Relaxed structures: Rb2ZrBr6

The outermost plane of Rb on both faces of a (111) film of Rb2ZrBr6 was replaced by K, Cs or Tl. The film has 18 atoms in its cell. They relaxed, at the in-plane lattice that an earlier step gave it.

A (111) film of Rb2ZrBr6, about 12 Å thick (on the ordered crystal's own axes), relaxed in PBEsol (GPAW):
18
Lattice="7.5027 0 0 -3.7513 6.4975 0 0 0 22.1938" pbc="T T F"
Br -1.867 3.254 6.513
Br 1.867 3.254 6.513
Br 0 6.487 6.513
Rb 0 0 6.85
Zr 0 4.332 7.965
Br 0 2.219 9.541
Br -1.83 5.388 9.541
Br 1.83 5.388 9.541
Rb 3.751 2.166 9.572
Rb 0 4.332 12.621
Br 1.922 1.11 12.652
Br 5.581 1.11 12.652
Br 3.751 4.278 12.652
Zr 3.751 2.166 14.229
Rb 0 0 15.344
Br 3.751 0.01 15.681
Br 1.884 3.244 15.681
Br 5.618 3.244 15.681

A (111) film of Rb2ZrBr6, about 12 Å thick (on the ordered crystal's own axes), relaxed in PBEsol+SOC (our DFT code):
18
Lattice="7.5027 0 0 -3.7513 6.4975 0 0 0 22.1938" pbc="T T F"
Br -1.867 3.254 6.515
Br 1.867 3.254 6.515
Br 0 6.488 6.515
Rb 0 0 6.856
Zr 0 4.332 7.966
Br 0 2.219 9.543
Br -1.83 5.388 9.543
Br 1.83 5.388 9.543
Rb 3.751 2.166 9.573
Rb 0 4.332 12.62
Br 1.922 1.11 12.651
Br 5.581 1.11 12.651
Br 3.751 4.278 12.651
Zr 3.751 2.166 14.228
Rb 0 0 15.338
Br 3.751 0.01 15.679
Br 1.884 3.244 15.679
Br 5.619 3.244 15.679

A (111) film of Rb2ZrBr6, about 12 Å thick (on the ordered crystal's own axes), relaxed in vdW-DF3-opt1 (Quantum ESPRESSO):
18
Lattice="7.5027 0 0 -3.7513 6.4975 0 0 0 22.1938" pbc="T T F"
Br 3.751 0.001 6.561
Br 1.877 3.248 6.561
Br 5.626 3.248 6.561
Rb 0 0 6.894
Zr 0 4.332 8.013
Br 0 2.21 9.589
Rb 3.751 2.166 9.588
Br -1.838 5.393 9.589
Br 1.838 5.393 9.589
Br 1.913 1.105 12.605
Br 5.589 1.105 12.605
Rb 0 4.332 12.606
Br 3.751 4.288 12.605
Zr 3.751 2.166 14.181
Rb 0 0 15.3
Br -1.874 3.249 15.633
Br 1.874 3.249 15.633
Br 0 6.496 15.633

A (111) film of Rb2ZrBr6, about 12 Å thick (on the ordered crystal's own axes), relaxed in r2SCAN (our DFT code):
18
Lattice="7.5027 0 0 -3.7513 6.4975 0 0 0 22.1938" pbc="T T F"
Br -1.87 3.252 6.431
Br 1.87 3.252 6.431
Br 0 6.491 6.431
Rb 0 0 6.719
Zr 0 4.332 7.904
Br 0 2.21 9.491
Br -1.838 5.393 9.491
Br 1.838 5.393 9.491
Rb 3.751 2.166 9.566
Rb 0 4.332 12.628
Br 1.914 1.105 12.702
Br 5.589 1.105 12.702
Br 3.751 4.288 12.702
Zr 3.751 2.166 14.289
Rb 0 0 15.475
Br 3.751 0.007 15.762
Br 1.881 3.245 15.762
Br 5.621 3.245 15.762

A (111) film of Rb2ZrBr6, about 12 Å thick (on the ordered crystal's own axes), with K for the outermost Rb, relaxed in PBEsol (GPAW):
18
Lattice="7.5027 0 0 -3.7513 6.4975 0 0 0 22.1681" pbc="T T F"
Br -1.871 3.251 6.501
Br 1.871 3.251 6.501
Br 0 6.493 6.501
K 0 0 7.035
Zr 0 4.332 7.928
Br 0 2.221 9.525
Br -1.828 5.387 9.525
Br 1.828 5.387 9.525
Rb 3.751 2.166 9.564
Br 1.923 1.11 12.643
Br 5.579 1.11 12.643
Rb 0 4.332 12.604
Br 3.751 4.277 12.643
Zr 3.751 2.166 14.24
K 0 0 15.134
Br 3.751 0.005 15.667
Br 1.88 3.246 15.667
Br 5.623 3.246 15.667

A (111) film of Rb2ZrBr6, about 12 Å thick (on the ordered crystal's own axes), with K for the outermost Rb, relaxed in PBEsol+SOC (our DFT code):
18
Lattice="7.5027 0 0 -3.7513 6.4975 0 0 0 22.1681" pbc="T T F"
Br -1.872 3.251 6.504
Br 1.872 3.251 6.504
Br 0 6.493 6.504
K 0 0 7.037
Zr 0 4.332 7.931
Br 0 2.221 9.528
Br -1.828 5.387 9.528
Br 1.828 5.387 9.528
Rb 3.751 2.166 9.565
Br 1.923 1.11 12.64
Br 5.579 1.11 12.64
Rb 0 4.332 12.603
Br 3.751 4.277 12.64
Zr 3.751 2.166 14.237
K 0 0 15.131
Br 3.751 0.004 15.664
Br 1.88 3.247 15.664
Br 5.623 3.247 15.664

A (111) film of Rb2ZrBr6, about 12 Å thick (on the ordered crystal's own axes), with K for the outermost Rb, relaxed in vdW-DF3-opt1 (Quantum ESPRESSO):
18
Lattice="7.5027 0 0 -3.7513 6.4975 0 0 0 22.1681" pbc="T T F"
Br 3.751 0.006 6.545
Br 1.881 3.246 6.545
Br 5.622 3.246 6.545
K 0 0 7.06
Zr 0 4.332 7.973
Br 0 2.21 9.567
Rb 3.751 2.166 9.582
Br -1.837 5.392 9.567
Br 1.837 5.392 9.567
Br 1.914 1.105 12.601
Br 5.588 1.105 12.601
Rb 0 4.332 12.587
Br 3.751 4.287 12.601
Zr 3.751 2.166 14.195
K 0 0 15.108
Br -1.87 3.252 15.623
Br 1.87 3.252 15.623
Br 0 6.491 15.623

A (111) film of Rb2ZrBr6, about 12 Å thick (on the ordered crystal's own axes), with K for the outermost Rb, relaxed in r2SCAN (our DFT code):
18
Lattice="7.5027 0 0 -3.7513 6.4975 0 0 0 22.1681" pbc="T T F"
Br -1.874 3.25 6.42
Br 1.874 3.25 6.42
Br 0 6.495 6.42
K 0 0 6.909
Zr 0 4.332 7.869
Br 0 2.21 9.474
Br -1.837 5.392 9.474
Br 1.837 5.392 9.474
Rb 3.751 2.166 9.556
Rb 0 4.332 12.612
Br 1.914 1.105 12.694
Br 5.589 1.105 12.694
Br 3.751 4.287 12.694
Zr 3.751 2.166 14.299
K 0 0 15.259
Br 3.751 0.002 15.748
Br 1.877 3.248 15.748
Br 5.625 3.248 15.748

A (111) film of Rb2ZrBr6, about 12 Å thick (on the ordered crystal's own axes), with Cs for the outermost Rb, relaxed in PBEsol (GPAW):
18
Lattice="7.5027 0 0 -3.7513 6.4975 0 0 0 22.1681" pbc="T T F"
Br -1.862 3.256 6.5
Br 1.862 3.256 6.5
Br 0 6.482 6.5
Cs 0 0 6.631
Zr 0 4.332 7.973
Br 0 2.217 9.531
Br -1.832 5.389 9.531
Br 1.832 5.389 9.531
Rb 3.751 2.166 9.554
Br 1.92 1.108 12.637
Br 5.583 1.108 12.637
Rb 0 4.332 12.614
Br 3.751 4.281 12.637
Zr 3.751 2.166 14.195
Cs 0 0 15.537
Br 3.751 0.015 15.668
Br 1.889 3.241 15.668
Br 5.614 3.241 15.668

A (111) film of Rb2ZrBr6, about 12 Å thick (on the ordered crystal's own axes), with Cs for the outermost Rb, relaxed in PBEsol+SOC (our DFT code):
18
Lattice="7.5027 0 0 -3.7513 6.4975 0 0 0 22.1681" pbc="T T F"
Br -1.863 3.256 6.503
Br 1.863 3.256 6.503
Br 0 6.483 6.503
Cs 0 0 6.644
Zr 0 4.332 7.975
Br 0 2.217 9.534
Br -1.832 5.389 9.534
Br 1.832 5.389 9.534
Rb 3.751 2.166 9.556
Br 1.92 1.108 12.634
Br 5.583 1.108 12.634
Rb 0 4.332 12.612
Br 3.751 4.281 12.634
Zr 3.751 2.166 14.193
Cs 0 0 15.524
Br 3.751 0.015 15.665
Br 1.888 3.241 15.665
Br 5.614 3.241 15.665

A (111) film of Rb2ZrBr6, about 12 Å thick (on the ordered crystal's own axes), with Cs for the outermost Rb, relaxed in vdW-DF3-opt1 (Quantum ESPRESSO):
18
Lattice="7.5027 0 0 -3.7513 6.4975 0 0 0 22.1681" pbc="T T F"
Br -1.872 3.251 6.546
Br 1.872 3.251 6.546
Br 0 6.494 6.546
Cs 0 0 6.676
Zr 0 4.332 8.019
Br 0 2.208 9.578
Rb 3.751 2.166 9.568
Br -1.839 5.394 9.578
Br 1.839 5.394 9.578
Br 1.912 1.104 12.591
Br 5.591 1.104 12.591
Rb 0 4.332 12.6
Br 3.751 4.29 12.591
Zr 3.751 2.166 14.149
Cs 0 0 15.492
Br 3.751 0.004 15.622
Br 1.879 3.247 15.622
Br 5.624 3.247 15.622

A (111) film of Rb2ZrBr6, about 12 Å thick (on the ordered crystal's own axes), with Cs for the outermost Rb, relaxed in r2SCAN (our DFT code):
18
Lattice="7.5027 0 0 -3.7513 6.4975 0 0 0 22.1681" pbc="T T F"
Br -1.866 3.255 6.417
Br 1.866 3.255 6.417
Br 0 6.486 6.417
Cs 0 0 6.47
Zr 0 4.332 7.912
Br 0 2.208 9.48
Rb 3.751 2.166 9.546
Br -1.839 5.394 9.48
Br 1.839 5.394 9.48
Rb 0 4.332 12.622
Br 1.912 1.104 12.688
Br 5.591 1.104 12.688
Br 3.751 4.29 12.688
Zr 3.751 2.166 14.256
Cs 0 0 15.698
Br 3.751 0.012 15.751
Br 1.886 3.243 15.751
Br 5.617 3.243 15.751

A (111) film of Rb2ZrBr6, about 12 Å thick (on the ordered crystal's own axes), with Tl for the outermost Rb, relaxed in PBEsol (GPAW):
18
Lattice="7.5027 0 0 -3.7513 6.4975 0 0 0 22.1681" pbc="T T F"
Br 3.751 0.006 6.5
Br 1.881 3.246 6.5
Br 5.622 3.246 6.5
Tl 0 0 7.23
Zr 0 4.332 7.859
Br 0 2.228 9.518
Rb 3.751 2.166 9.519
Br -1.822 5.384 9.518
Br 1.822 5.384 9.518
Rb 0 4.332 12.649
Br 1.929 1.114 12.65
Br 5.573 1.114 12.65
Br 3.751 4.27 12.65
Zr 3.751 2.166 14.309
Tl 0 0 14.938
Br -1.87 3.252 15.668
Br 1.87 3.252 15.668
Br 0 6.491 15.668

A (111) film of Rb2ZrBr6, about 12 Å thick (on the ordered crystal's own axes), with Tl for the outermost Rb, relaxed in PBEsol+SOC (our DFT code):
18
Lattice="7.5027 0 0 -3.7513 6.4975 0 0 0 22.1681" pbc="T T F"
Br 3.751 0.008 6.502
Br 1.883 3.245 6.502
Br 5.62 3.245 6.502
Tl 0 0 7.263
Zr 0 4.332 7.852
Br 0 2.23 9.521
Rb 3.751 2.166 9.515
Br -1.82 5.383 9.521
Br 1.82 5.383 9.521
Br 1.931 1.115 12.647
Br 5.571 1.115 12.647
Br 3.751 4.268 12.647
Rb 0 4.332 12.653
Zr 3.751 2.166 14.316
Tl 0 0 14.905
Br -1.869 3.253 15.666
Br 1.869 3.253 15.666
Br 0 6.489 15.666

A (111) film of Rb2ZrBr6, about 12 Å thick (on the ordered crystal's own axes), with Tl for the outermost Rb, relaxed in vdW-DF3-opt1 (Quantum ESPRESSO):
18
Lattice="7.5027 0 0 -3.7513 6.4975 0 0 0 22.1681" pbc="T T F"
Br 3.751 0.015 6.552
Br 1.889 3.241 6.552
Br 5.614 3.241 6.552
Tl 0 0 7.206
Zr 0 4.332 7.922
Br 0 2.217 9.57
Rb 3.751 2.166 9.554
Br -1.831 5.389 9.57
Br 1.831 5.389 9.57
Br 1.92 1.108 12.599
Br 5.583 1.108 12.599
Rb 0 4.332 12.614
Br 3.751 4.281 12.599
Zr 3.751 2.166 14.246
Tl 0 0 14.962
Br -1.862 3.256 15.616
Br 1.862 3.256 15.616
Br 0 6.482 15.616

A (111) film of Rb2ZrBr6, about 12 Å thick (on the ordered crystal's own axes), with Tl for the outermost Rb, relaxed in r2SCAN (our DFT code):
18
Lattice="7.5027 0 0 -3.7513 6.4975 0 0 0 22.1681" pbc="T T F"
Br 3.751 0.006 6.422
Br 1.88 3.246 6.422
Br 5.622 3.246 6.422
Tl 0 0 7.041
Zr 0 4.332 7.819
Br 0 2.214 9.471
Rb 3.751 2.166 9.526
Br -1.834 5.391 9.471
Br 1.834 5.391 9.471
Rb 0 4.332 12.642
Br 1.917 1.107 12.698
Br 5.586 1.107 12.698
Br 3.751 4.284 12.698
Zr 3.751 2.166 14.349
Tl 0 0 15.128
Br -1.871 3.252 15.746
Br 1.871 3.252 15.746
Br 0 6.492 15.746
